Relaxed structures: Fe5B2Si

In Fe5B2Si, one Fe atom in 20 (3-fold site) was replaced by Co or Ni. All runs used one cell of 32 atoms, in which the atoms and the lattice relaxed.

Co substituting for Fe (3-fold site) in Fe5B2Si (I4/mcm), 1 in 20, spin-polarized, relaxed in r2SCAN:
32
Lattice="-2.7623 2.772 -5.1284 2.772 -2.7623 -5.1284 -5.5401 -5.5401 0.0104" pbc="T T T"
Fe -3.7 -4.591 -8.837
Fe -1.83 -0.926 -8.845
Si -2.783 -2.755 -7.694
Si 0.006 0.001 -7.692
Fe -3.693 -6.46 -6.528
Fe -1.826 -4.593 -6.523
Fe -4.603 -3.702 -6.531
Fe -0.932 -1.834 -6.544
Fe -3.693 -0.926 -6.533
Fe -1.83 0.937 -6.541
B -2.111 -6.178 -5.111
B -3.411 -4.878 -5.111
B -6.186 -3.419 -5.115
B -0.65 -3.417 -5.124
Fe -2.77 -2.755 -5.128
Fe 2.77 -2.762 -5.13
B -4.883 -2.116 -5.121
B 0.655 -2.112 -5.13
B -2.113 -0.646 -5.122
Fe -5.522 -0.003 -5.128
Fe 0.005 0.002 -5.13
B -3.413 0.655 -5.122
Fe -3.704 -6.471 -3.699
Co -1.826 -4.593 -3.734
Fe -4.595 -3.705 -3.708
Fe -0.93 -1.835 -3.716
Fe -3.701 -0.934 -3.704
Fe -1.828 0.939 -3.714
Si -2.76 -2.788 -2.566
Si -0.003 0.001 -2.564
Fe -3.707 -4.608 -1.403
Fe -1.839 -0.937 -1.415

Co substituting for Fe (3-fold site) in Fe5B2Si (I4/mcm), 1 in 20, spin-polarized, relaxed in PBEsol (doubtful: it relaxed to a cell whose proportions differ from the given one's by over 8%):
32
Lattice="-2.7194 2.7242 -5.0332 2.7242 -2.7194 -5.0332 -5.4416 -5.4416 0.0052" pbc="T T T"
Fe -3.612 -4.535 -8.688
Fe -1.805 -0.907 -8.692
Si -2.735 -2.71 -7.555
Si -5.433 -5.437 -7.547
Fe -3.621 -6.343 -6.4
Fe -1.803 -4.525 -6.394
Fe -4.538 -3.626 -6.403
Fe -0.903 -1.814 -6.415
Fe -3.614 -0.893 -6.401
Fe -1.814 0.908 -6.416
B -2.049 -6.104 -5.021
Fe -5.437 -5.439 -5.029
B -3.382 -4.771 -5.021
B -6.105 -3.383 -5.029
B -0.668 -3.389 -5.022
Fe -2.723 -2.71 -5.035
B 0.664 -2.058 -5.035
B -4.769 -2.048 -5.036
B -2.053 -0.663 -5.033
Fe -5.432 -0.001 -5.035
B -3.385 0.669 -5.033
Fe -3.637 -6.359 -3.655
Co -1.821 -4.543 -3.654
Fe -4.537 -3.614 -3.655
Fe -0.91 -1.807 -3.658
Fe -1.815 0.906 -3.656
Fe -3.62 -0.899 -3.638
Si -5.439 -5.436 -2.514
Si -2.712 -2.737 -2.522
Fe -3.628 -4.54 -1.37
Fe -1.816 -0.905 -1.382
Fe -5.441 -5.44 0.005

Ni substituting for Fe (3-fold site) in Fe5B2Si (I4/mcm), 1 in 20, spin-polarized, relaxed in r2SCAN:
32
Lattice="-2.7626 2.7743 -5.1227 2.7743 -2.7626 -5.1227 -5.5407 -5.5407 0.0127" pbc="T T T"
Fe -3.683 -4.597 -8.824
Fe -1.822 -0.928 -8.838
Si -5.53 -5.531 -7.676
Si -2.79 -2.746 -7.686
Fe -3.69 -6.458 -6.524
Fe -1.823 -4.591 -6.517
Fe -4.599 -3.707 -6.515
Fe -0.927 -1.831 -6.545
Fe -3.691 -0.923 -6.506
Fe -1.825 0.943 -6.536
B -2.108 -6.177 -5.094
Fe -5.531 -5.534 -5.115
B -3.409 -4.876 -5.094
B -6.186 -3.417 -5.111
B -0.653 -3.421 -5.116
Fe -2.766 -2.753 -5.123
B -4.873 -2.105 -5.124
B 0.651 -2.118 -5.131
B -2.111 -0.646 -5.119
Fe -5.521 0.002 -5.123
B -3.415 0.658 -5.119
Fe -3.737 -6.505 -3.711
Ni -1.84 -4.608 -3.699
Fe -4.603 -3.689 -3.702
Fe -0.934 -1.828 -3.715
Fe -3.697 -0.928 -3.683
Fe -1.828 0.941 -3.708
Si -5.537 -5.536 -2.553
Si -2.752 -2.796 -2.563
Fe -3.713 -4.605 -1.392
Fe -1.837 -0.933 -1.423
Fe -5.54 -5.537 0.008

Ni substituting for Fe (3-fold site) in Fe5B2Si (I4/mcm), 1 in 20, spin-polarized, relaxed in PBEsol (doubtful: it relaxed to a cell whose proportions differ from the given one's by over 8%):
32
Lattice="-2.7235 2.7182 -5.0411 2.7182 -2.7235 -5.0411 -5.4412 -5.4412 -0.0057" pbc="T T T"
Fe -3.619 -4.538 -8.714
Fe -1.808 -0.918 -8.712
Si -5.44 -5.434 -7.575
Si -2.734 -2.718 -7.568
Fe -3.626 -6.347 -6.429
Fe -1.809 -4.53 -6.408
Fe -4.535 -3.636 -6.415
Fe -0.906 -1.814 -6.431
Fe -3.618 -0.897 -6.405
Fe -1.817 0.904 -6.428
Fe -5.444 -5.439 -5.052
B -4.771 -2.05 -5.054
B -2.059 -6.11 -5.037
Fe -0.006 -5.438 -5.048
B -3.39 -4.78 -5.037
B -6.104 -3.383 -5.048
B -0.672 -3.393 -5.037
Fe -2.717 -2.727 -5.048
B 0.655 -2.066 -5.05
B -2.059 -0.669 -5.045
B -3.39 0.662 -5.045
Fe -3.663 -6.384 -3.697
Fe -4.535 -3.616 -3.673
Fe -0.915 -1.805 -3.671
Fe -3.623 -0.902 -3.654
Fe -1.818 0.903 -3.661
Ni -1.851 -4.572 -3.598
Si -5.432 -5.437 -2.534
Si -2.715 -2.731 -2.527
Fe -3.633 -4.532 -1.374
Fe -1.812 -0.903 -1.39
Fe -5.436 -5.442 -0.011
